Computed properties of Cu2InAlS2Te2 (P1)

This crystal was modelled from Cu2InAlS2Se2 (P1) by replacing Se by Te.

We optimised the atoms and lattice with plane-wave r2SCAN in VASP. We then ran the hybrid HSE06 (VASP) on the result. For comparison we relaxed it with PBEsol (Quantum ESPRESSO).

Computing times, on virtual CPUs of a shared Intel Xeon server
Method | k-points | One run
r2SCAN (VASP) | 6×6×5 | not given
PBEsol (Quantum ESPRESSO) | 6×6×5 | 4.2 min on 8 CPUs
SCAN (VASP) | 6×6×5 | not given
CAM-B3LYP (VASP) | 3×3×3 | not given
HSE06 (VASP) | 3×3×3 | not given
One run is the wall time to compute the 8-atom cell from scratch, at fixed geometry with those k-points, plus any analysis of its bands, orbitals and charges, which differs between methods.

Spin-orbit coupling is left out of the properties listed below, though the crystal holds Te. The formation energy's elemental references include the S8 molecule.

{"space_group": "P1 (No. 1)", "abc_angstrom": [5.746, 5.774, 7.016], "angles": [114.2, 113.4, 90.03], "sites": [["Al", "1a", 0.4973, 0.5666, 0.9997], ["S", "1a", 0.3593, 0.8805, 0.2348], ["S", "1a", 0.6164, 0.6732, 0.7662], ["Cu", "1a", 0.9971, 0.9771, 0.0007], ["Cu", "1a", 0.3013, 0.7757, 0.4988], ["Te", "1a", 0.147, 0.1382, 0.7607], ["Te", "1a", 0.8916, 0.4118, 0.2375], ["In", "1a", 0.7168, 0.2782, 0.5009]]}

At 0 K, the machine-learned potential PET-MAD-S 1.6 finds no imaginary vibration in a supercell of 64 atoms.

Property | r2SCAN | HSE06 | PBEsol
Band gap (eV) | 0.98 | 1.65 | 0.59
Formation energy (eV/atom) | −0.572 | n/a | −0.430
Volume per atom (Å³) | 23.89 | n/a | 23.34
Harmonic-mean electron mass (m_e) | 0.151 | n/a | 0.105
Harmonic-mean hole mass (m_e) | 0.38 | n/a | 0.29

In r2SCAN the gap is direct; the valence edge is mainly Cu d and Te p. CAM-B3LYP typically makes a semiconductor's gap 2.5 eV too wide. The hybrid CAM-B3LYP in the program VASP disagrees on the band gap, giving 4.18 eV.